Relaxed structures: RbAgSiCl6

Hydrostatic pressure was applied to RbAgSiCl6. The atoms and the lattice relaxed at each pressure.

RbAgSiCl6 (P312), relaxed in HSE06 (VASP):
{"group": "P312", "cell": {"a": 6.714, "c": 6.942}, "sites": [["Ag", "1f", "2/3", "1/3", 0.5], ["Cl", "6l", 0.2723, 0.0073, 0.6857], ["Rb", "1c", "1/3", "2/3", 0], ["Si", "1b", 0, 0, 0.5]]}

RbAgSiCl6 (P312), relaxed in WC (GPAW):
{"group": "P312", "cell": {"a": 6.578, "c": 6.937}, "sites": [["Ag", "1f", "2/3", "1/3", 0.5], ["Cl", "6l", 0.2798, 0.0088, 0.6869], ["Rb", "1c", "1/3", "2/3", 0], ["Si", "1b", 0, 0, 0.5]]}

RbAgSiCl6 (P312), at 1 GPa, relaxed in HSE06 (VASP):
{"group": "P312", "cell": {"a": 6.658, "c": 6.615}, "sites": [["Ag", "1f", "2/3", "1/3", 0.5], ["Cl", "6l", 0.2741, 0.0091, 0.6949], ["Rb", "1c", "1/3", "2/3", 0], ["Si", "1b", 0, 0, 0.5]]}

RbAgSiCl6 (P312), at 1 GPa, relaxed in PBEsol (VASP):
{"group": "P312", "cell": {"a": 6.523, "c": 6.612}, "sites": [["Ag", "1f", "2/3", "1/3", 0.5], ["Cl", "6l", 0.2809, 0.0105, 0.6958], ["Rb", "1c", "1/3", "2/3", 0], ["Si", "1b", 0, 0, 0.5]]}

RbAgSiCl6 (P312), at 1 GPa, relaxed in r2SCAN (VASP):
{"group": "P312", "cell": {"a": 6.607, "c": 6.599}, "sites": [["Ag", "1f", "2/3", "1/3", 0.5], ["Cl", "6l", 0.2772, 0.0089, 0.6964], ["Rb", "1c", "1/3", "2/3", 0], ["Si", "1b", 0, 0, 0.5]]}

RbAgSiCl6 (P312), at 2 GPa, relaxed in HSE06 (VASP):
{"group": "P312", "cell": {"a": 6.629, "c": 6.36}, "sites": [["Ag", "1f", "2/3", "1/3", 0.5], ["Cl", "6l", 0.2754, 0.0114, 0.7025], ["Rb", "1c", "1/3", "2/3", 0], ["Si", "1b", 0, 0, 0.5]]}

RbAgSiCl6 (P312), at 2 GPa, relaxed in PBEsol (VASP):
{"group": "P312", "cell": {"a": 6.506, "c": 6.345}, "sites": [["Ag", "1f", "2/3", "1/3", 0.5], ["Cl", "6l", 0.2818, 0.0136, 0.7041], ["Rb", "1c", "1/3", "2/3", 0], ["Si", "1b", 0, 0, 0.5]]}

RbAgSiCl6 (P312), at 2 GPa, relaxed in r2SCAN (VASP):
{"group": "P312", "cell": {"a": 6.589, "c": 6.337}, "sites": [["Ag", "1f", "2/3", "1/3", 0.5], ["Cl", "6l", 0.2782, 0.0119, 0.7044], ["Rb", "1c", "1/3", "2/3", 0], ["Si", "1b", 0, 0, 0.5]]}

RbAgSiCl6 (P312), at 4 GPa, relaxed in HSE06 (VASP):
{"group": "P312", "cell": {"a": 6.586, "c": 5.991}, "sites": [["Ag", "1f", "2/3", "1/3", 0.5], ["Cl", "6l", 0.2774, 0.0157, 0.7145], ["Rb", "1c", "1/3", "2/3", 0], ["Si", "1b", 0, 0, 0.5]]}

RbAgSiCl6 (P312), at 4 GPa, relaxed in PBEsol (VASP):
{"group": "P312", "cell": {"a": 6.491, "c": 5.935}, "sites": [["Ag", "1f", "2/3", "1/3", 0.5], ["Cl", "6l", 0.2833, 0.0199, 0.7182], ["Rb", "1c", "1/3", "2/3", 0], ["Si", "1b", 0, 0, 0.5]]}

RbAgSiCl6 (P312), at 4 GPa, relaxed in r2SCAN (VASP):
{"group": "P312", "cell": {"a": 6.563, "c": 5.966}, "sites": [["Ag", "1f", "2/3", "1/3", 0.5], ["Cl", "6l", 0.2799, 0.0171, 0.7168], ["Rb", "1c", "1/3", "2/3", 0], ["Si", "1b", 0, 0, 0.5]]}

RbAgSiCl6 (P312), at 4 GPa, relaxed in WC (GPAW):
{"group": "P312", "cell": {"a": 6.501, "c": 5.93}, "sites": [["Ag", "1f", "2/3", "1/3", 0.5], ["Cl", "6l", 0.2835, 0.02, 0.7189], ["Rb", "1c", "1/3", "2/3", 0], ["Si", "1b", 0, 0, 0.5]]}
